Relaxed structures: Sc2PAs

One point defect at a time was put into Sc2PAs: P vacancy; As vacancy; Li interstitial. The perfect cell has 28 atoms. Its lattice was held, and the atoms relaxed.

Sc2PAs (R-3m), relaxed in r2SCAN:
{"group": "R-3m", "cell": {"a": 3.813, "c": 18.711}, "sites": [["As", "3a", 0, 0, 0], ["P", "3b", 0, 0, 0.5], ["Sc", "6c", 0, 0, 0.2475]]}

Sc2PAs (R-3m), relaxed in r2SCAN+D3(BJ):
{"group": "R-3m", "cell": {"a": 3.79, "c": 18.597}, "sites": [["As", "3a", 0, 0, 0], ["P", "3b", 0, 0, 0.5], ["Sc", "6c", 0, 0, 0.2475]]}

A neutral P vacancy in Sc2PAs (R-3m), 28-atom cell, relaxed in r2SCAN:
{"group": "R-3", "cell": {"a": 10.089, "c": 18.711}, "sites": [["As", "3a", 0, 0, 0], ["As", "18f", 0.0477, 0.236, 0.6653], ["P", "18f", 0.0488, 0.24, 0.1665], ["Sc", "6c", 0, 0, 0.2477], ["Sc", "18f", 0.0456, 0.2368, 0.9138], ["Sc", "18f", 0.0499, 0.2475, 0.4172]]}

A neutral P vacancy in Sc2PAs (R-3m), 28-atom cell, relaxed in PBEsol:
{"group": "R-3", "cell": {"a": 9.962, "c": 18.491}, "sites": [["As", "3a", 0, 0, 0], ["As", "18f", 0.0479, 0.2361, 0.6654], ["P", "18f", 0.0484, 0.2397, 0.1664], ["Sc", "6c", 0, 0, 0.2475], ["Sc", "18f", 0.0454, 0.2367, 0.9136], ["Sc", "18f", 0.0501, 0.2475, 0.4175]]}

A neutral P vacancy in Sc2PAs (R-3m), 28-atom cell, relaxed in r2SCAN+D3(BJ):
{"group": "R-3", "cell": {"a": 10.028, "c": 18.597}, "sites": [["As", "3b", 0, 0, 0.5], ["As", "18f", 0.0475, 0.8115, 0.1654], ["P", "18f", 0.0488, 0.8087, 0.6665], ["Sc", "6c", 0, 0, 0.2523], ["Sc", "18f", 0.0457, 0.8088, 0.4139], ["Sc", "18f", 0.0497, 0.8034, 0.9175]]}

A neutral As vacancy in Sc2PAs (R-3m), 28-atom cell, relaxed in r2SCAN:
{"group": "R-3", "cell": {"a": 10.089, "c": 18.711}, "sites": [["As", "18f", 0.05, 0.2415, 0.6666], ["P", "3b", 0, 0, 0.5], ["P", "18f", 0.047, 0.2365, 0.1659], ["Sc", "6c", 0, 0, 0.247], ["Sc", "18f", 0.046, 0.2368, 0.4187], ["Sc", "18f", 0.0489, 0.2445, 0.9122]]}

A neutral As vacancy in Sc2PAs (R-3m), 28-atom cell, relaxed in PBEsol:
{"group": "R-3", "cell": {"a": 9.962, "c": 18.491}, "sites": [["As", "18f", 0.0498, 0.2414, 0.6666], ["P", "3b", 0, 0, 0.5], ["P", "18f", 0.0475, 0.2367, 0.1659], ["Sc", "6c", 0, 0, 0.2466], ["Sc", "18f", 0.0456, 0.2366, 0.419], ["Sc", "18f", 0.0493, 0.2452, 0.9118]]}

A neutral As vacancy in Sc2PAs (R-3m), 28-atom cell, relaxed in r2SCAN+D3(BJ):
{"group": "R-3", "cell": {"a": 10.028, "c": 18.597}, "sites": [["As", "18f", 0.0501, 0.8086, 0.6666], ["P", "3b", 0, 0, 0.5], ["P", "18f", 0.0467, 0.8101, 0.166], ["Sc", "6c", 0, 0, 0.2471], ["Sc", "18f", 0.0461, 0.8092, 0.4188], ["Sc", "18f", 0.0486, 0.8055, 0.9126]]}

A neutral Li interstitial in Sc2PAs (R-3m), 28-atom cell, relaxed in r2SCAN:
{"group": "R3", "cell": {"a": 10.089, "c": 18.711}, "sites": [["As", "3a", 0, 0, 0.1424], ["As", "9b", 0.0475, 0.2381, 0.8097], ["As", "9b", 0.1471, 0.7173, 0.1437], ["Li", "3a", 0, 0, 0.7667], ["P", "3a", 0, 0, 0.6438], ["P", "9b", 0.0454, 0.2359, 0.3083], ["P", "9b", 0.1419, 0.7121, 0.6433], ["Sc", "3a", 0, 0, 0.3899], ["Sc", "3a", 0, 0, 0.9032], ["Sc", "9b", 0.0462, 0.2385, 0.0575], ["Sc", "9b", 0.0491, 0.2387, 0.5628], ["Sc", "9b", 0.129, 0.7201, 0.3877], ["Sc", "9b", 0.1431, 0.7133, 0.8942]]}

A neutral Li interstitial in Sc2PAs (R-3m), 28-atom cell, relaxed in PBEsol:
{"group": "R3", "cell": {"a": 9.962, "c": 18.491}, "sites": [["As", "3a", 0, 0, 0.5709], ["As", "9b", 0.0479, 0.239, 0.2383], ["As", "9b", 0.1475, 0.7174, 0.5724], ["Li", "3a", 0, 0, 0.1953], ["P", "3a", 0, 0, 0.0722], ["P", "9b", 0.0449, 0.2357, 0.7368], ["P", "9b", 0.1419, 0.7123, 0.0718], ["Sc", "3a", 0, 0, 0.3314], ["Sc", "3a", 0, 0, 0.8181], ["Sc", "9b", 0.0466, 0.2384, 0.4857], ["Sc", "9b", 0.0493, 0.2389, 0.9917], ["Sc", "9b", 0.1297, 0.7202, 0.8163], ["Sc", "9b", 0.1426, 0.7127, 0.3231]]}

A neutral Li interstitial in Sc2PAs (R-3m), 28-atom cell, relaxed in r2SCAN+D3(BJ):
{"group": "R3", "cell": {"a": 10.028, "c": 18.597}, "sites": [["As", "3a", 0, 0, 0.8576], ["As", "9b", 0.0507, 0.8138, 0.5229], ["As", "9b", 0.1427, 0.4284, 0.857], ["Li", "3a", 0, 0, 0.2333], ["P", "3a", 0, 0, 0.3563], ["P", "9b", 0.0456, 0.8085, 0.0234], ["P", "9b", 0.1427, 0.4308, 0.3584], ["Sc", "3a", 0, 0, 0.097], ["Sc", "3a", 0, 0, 0.6101], ["Sc", "9b", 0.0465, 0.8096, 0.7725], ["Sc", "9b", 0.0534, 0.796, 0.2789], ["Sc", "9b", 0.1412, 0.4282, 0.6092], ["Sc", "9b", 0.1437, 0.4279, 0.1038]]}
